Relaxed structures: Pt2Pd7

One point defect at a time was put into Pt2Pd7: Pt-on-Pd antisite (11-fold site); Pt vacancy; Pd-on-Pt antisite. The perfect cell has 27 atoms. Its lattice was held, and the atoms relaxed.

Pt2Pd7 (P-62m), relaxed in PBEsol:
{"group": "P-62m", "cell": {"a": 7.58, "c": 2.682}, "sites": [["Pd", "1a", 0, 0, 0], ["Pd", "3f", 0, 0.6412, 0], ["Pd", "3g", 0, 0.3078, 0.5], ["Pt", "2d", "1/3", "2/3", 0.5]]}

A neutral Pt-on-Pd antisite (11-fold site) in Pt2Pd7 (P-62m), 27-atom cell, relaxed in r2SCAN:
{"group": "P-62m", "cell": {"a": 7.651, "c": 8.086}, "sites": [["Pd", "2e", 0, 0, 0.3334], ["Pd", "3f", 0, 0.6437, 0], ["Pd", "3g", 0, 0.3085, 0.5], ["Pd", "6i", 0, 0.309, 0.1666], ["Pd", "6i", 0, 0.6402, 0.3334], ["Pt", "1a", 0, 0, 0], ["Pt", "2d", "1/3", "2/3", 0.5], ["Pt", "4h", "1/3", "2/3", 0.1668]]}

A neutral Pt-on-Pd antisite (11-fold site) in Pt2Pd7 (P-62m), 27-atom cell, relaxed in PBEsol:
{"group": "P-62m", "cell": {"a": 7.58, "c": 8.047}, "sites": [["Pd", "2e", 0, 0, 0.3335], ["Pd", "3f", 0, 0.6423, 0], ["Pd", "3g", 0, 0.3076, 0.5], ["Pd", "6i", 0, 0.3078, 0.1667], ["Pd", "6i", 0, 0.6398, 0.3334], ["Pt", "1a", 0, 0, 0], ["Pt", "2d", "1/3", "2/3", 0.5], ["Pt", "4h", "1/3", "2/3", 0.1668]]}

A neutral Pt vacancy in Pt2Pd7 (P-62m), 27-atom cell, relaxed in r2SCAN:
{"group": "P-6", "cell": {"a": 7.651, "c": 8.086}, "sites": [["Pd", "1b", 0, 0, 0.5], ["Pd", "2g", 0, 0, 0.1626], ["Pd", "3j", 0.3462, 0.0355, 0], ["Pd", "3k", 0.3594, 0.3562, 0.5], ["Pd", "6l", 0.0166, 0.6591, 0.166], ["Pd", "6l", 0.3245, 0.0164, 0.3343], ["Pt", "1c", "1/3", "2/3", 0], ["Pt", "2h", "1/3", "2/3", 0.3375], ["Pt", "2i", "2/3", "1/3", 0.2376]]}

A neutral Pt vacancy in Pt2Pd7 (P-62m), 27-atom cell, relaxed in PBEsol:
{"group": "P-6", "cell": {"a": 7.58, "c": 8.047}, "sites": [["Pd", "1b", 0, 0, 0.5], ["Pd", "2g", 0, 0, 0.1619], ["Pd", "3j", 0.3492, 0.0398, 0], ["Pd", "3k", 0.3649, 0.3575, 0.5], ["Pd", "6l", 0.0188, 0.66, 0.1663], ["Pd", "6l", 0.3213, 0.0148, 0.334], ["Pt", "1c", "1/3", "2/3", 0], ["Pt", "2h", "1/3", "2/3", 0.3381], ["Pt", "2i", "2/3", "1/3", 0.2378]]}

A neutral Pd-on-Pt antisite in Pt2Pd7 (P-62m), 27-atom cell, relaxed in r2SCAN:
{"group": "P-6", "cell": {"a": 7.651, "c": 8.086}, "sites": [["Pd", "1b", 0, 0, 0.5], ["Pd", "1e", "2/3", "1/3", 0], ["Pd", "2g", 0, 0, 0.1668], ["Pd", "3j", 0.0005, 0.3088, 0], ["Pd", "3k", 0.0004, 0.6428, 0.5], ["Pd", "6l", 0.0004, 0.6424, 0.1668], ["Pd", "6l", 0.3101, 0.001, 0.333], ["Pt", "1c", "1/3", "2/3", 0], ["Pt", "2h", "1/3", "2/3", 0.3334], ["Pt", "2i", "2/3", "1/3", 0.3333]]}

A neutral Pd-on-Pt antisite in Pt2Pd7 (P-62m), 27-atom cell, relaxed in PBEsol:
{"group": "P-6", "cell": {"a": 7.58, "c": 8.047}, "sites": [["Pd", "1b", 0, 0, 0.5], ["Pd", "1e", "2/3", "1/3", 0], ["Pd", "2g", 0, 0, 0.1667], ["Pd", "3j", 0.0002, 0.3077, 0], ["Pd", "3k", 0.0002, 0.6417, 0.5], ["Pd", "6l", 0.0003, 0.6416, 0.1667], ["Pd", "6l", 0.3088, 0.0008, 0.333], ["Pt", "1c", "1/3", "2/3", 0], ["Pt", "2h", "1/3", "2/3", 0.3335], ["Pt", "2i", "2/3", "1/3", 0.3332]]}
